Orthorhombic Ac4Cu2Ag2O4SeS3 from first principles

Ac4Cu2Ag2O4SeS3 was built from AcCuOS (P4/nmm) by replacing 25% of the S by Se in an ordered pattern, then replacing 50% of the Cu by Ag in an ordered pattern.

Method
Structure relaxed by HSE06 in the program VASP. Relaxed separately: r2SCAN (VASP) and the machine-learned potential MACE-MPA-0.

Computing times, on virtual CPUs of a shared Intel Xeon server
Method | k-points | One run
HSE06 (VASP) | 2×2×2 | 6 min on 16 CPUs
r2SCAN (VASP) | 5×5×5 | 6.1 min on 16 CPUs
mBJ (VASP) | 5×5×5 | 63 min on 4 CPUs
TASK (VASP) | 5×5×5 | 11 min on 6 CPUs
HSEsol (VASP) | 3×3×3 | 15 min on 16 CPUs
MACE-MPA-0 | n/a | under 1 s on 1 CPU
One run is the wall time to compute the 16-atom cell from scratch, at fixed geometry with those k-points, plus any analysis of its bands, orbitals and charges, which differs between methods. Semilocal runs correct the energies, forces and stresses of HSE06 (VASP) for a coarse k-mesh, and a single run's time leaves them out.

Spin-orbit coupling is left out of the properties listed below, though the crystal holds Ac. The formation energy's elemental references include the S8 molecule. The HSE06 k-mesh is coarse, which can put its gap about 0.1 eV off.

Structure
data_Ac4Cu2Ag2O4SeS3
_symmetry_space_group_name_H-M 'Fmm2'
_symmetry_Int_Tables_number 42
_cell_length_a 8.212
_cell_length_b 8.36
_cell_length_c 18.413
_cell_angle_alpha 90
_cell_angle_beta 90
_cell_angle_gamma 90
loop_
_atom_site_label
_atom_site_fract_x
_atom_site_fract_y
_atom_site_fract_z
O1 0 0.2482 0.4969
O2 0.2486 0 0.4986
Se1 0 0 0.6694
S1 0 0 0.1471
S2 0.25 0.25 0.3321
Cu1 0 0.2885 0.2666
Ag1 0.2014 0 0.2485
Ac1 0 0 0.4277
Ac2 0 0 0.9299
Ac3 0.25 0.25 0.0703

Properties
Method | Band gap (eV) | Formation energy (eV/atom) | Volume per atom (Å³) | Harmonic-mean electron mass (m_e)
HSE06 | 2.37 | −2.157 | 19.75 | n/a
r2SCAN | 1.67 | −2.229 | 19.80 | 0.327
MACE-MPA-0 | n/a | −2.054 | 20.00 | n/a

In HSE06 the gap is direct in this ordered cell; the valence edge is mainly S p, Cu d and Se p.

Stability
At 0 K, MACE-MPA-0 finds it unstable against strain. Its HSE06 energy of mixing from Ac4Cu4O4SeS3 and Ac4Ag4O4SeS3 in the I4mm structure is +18 meV/atom.